Relaxed structures: NaYCo4O8

One point defect at a time was put into NaYCo4O8: Co vacancy; Y-on-Co antisite. The perfect cell has 28 atoms. Its lattice was held, and the atoms relaxed.

NaYCo4O8 (F-43m), relaxed in PBEsol (VASP):
{"group": "F-43m", "cell": {"a": 8.331}, "sites": [["Co", "16e", 0.1225, 0.1225, 0.3775], ["Na", "4d", 0.25, 0.25, 0.75], ["O", "16e", 0.1031, 0.1031, 0.6031], ["O", "16e", 0.1455, 0.1455, 0.1455], ["Y", "4a", 0, 0, 0]]}

A neutral Co vacancy in NaYCo4O8 (F-43m), 28-atom cell, spin-polarized, relaxed in PBEsol (VASP) (doubtful: a reported test of magnetic order or of stability may not show what is said of it):
27
Lattice="4.1656 0 4.1656 4.1656 0 -4.1656 0 8.3313 0" pbc="T T T"
O 3.397 3.474 -3.067
O 2.939 5.506 -1.228
Co 3.042 7.39 -1.125
O 4.916 7.466 -0.986
Co 5.313 1.012 -0.947
O 3.336 1.089 -0.831
O 1.1 3.474 -0.769
O 5.638 2.833 -0.745
Y 3.527 3.424 -0.64
Y 0.265 8.132 0.264
O 0.672 5.783 0.671
O 3.181 7.466 0.75
O 5.058 0.691 0.892
Co 5.073 7.201 0.906
Co 7.269 5.247 1.005
Co 3.219 1.012 1.146
O 6.922 7.142 1.094
O 5.318 5.252 1.151
O 1.414 1.121 1.413
Na 5.658 2.593 1.492
O 3.422 2.833 1.472
Na 2.144 6.113 2.143
O 5.26 7.142 2.756
O 3.134 1.037 3.133
Co 5.171 5.247 3.103
Co 3.345 3.054 3.345
O 3.32 4.887 3.32

A neutral Y-on-Co antisite in NaYCo4O8 (F-43m), 28-atom cell, relaxed in PBEsol (VASP) (doubtful: a reported test of magnetic order or of stability may not show what is said of it):
28
Lattice="4.1656 0 4.1656 4.1656 0 -4.1656 0 8.3313 0" pbc="T T T"
Co 3.153 5.273 -3.09
O 3.219 7.193 -2.725
Na 2.288 2.084 -1.878
O 5.2 2.859 -1.258
O 3.069 5.236 -1.097
Co 1.075 5.273 -1.012
Co 5.284 0.986 -0.93
O 1.441 7.193 -0.947
Co 3.342 7.215 -0.824
O 3.448 0.72 -0.717
O 5.307 7.443 -0.628
Y 4.515 4.035 0.35
O 6.904 3.478 0.65
Y 0.711 2.776 0.711
O 0.833 4.962 0.833
O 5.148 1.013 0.982
O 2.907 2.859 1.035
Co 3.236 0.986 1.118
O 3.538 7.443 1.141
O 1.315 0.752 1.315
O 5.495 5.64 1.329
Co 5.422 7.453 1.256
Na 1.432 6.867 1.432
O 4.815 3.478 2.738
Co 2.936 3.275 2.936
O 3.053 1.385 3.053
O 3.258 5.343 3.258
Y 3.466 7.582 3.466
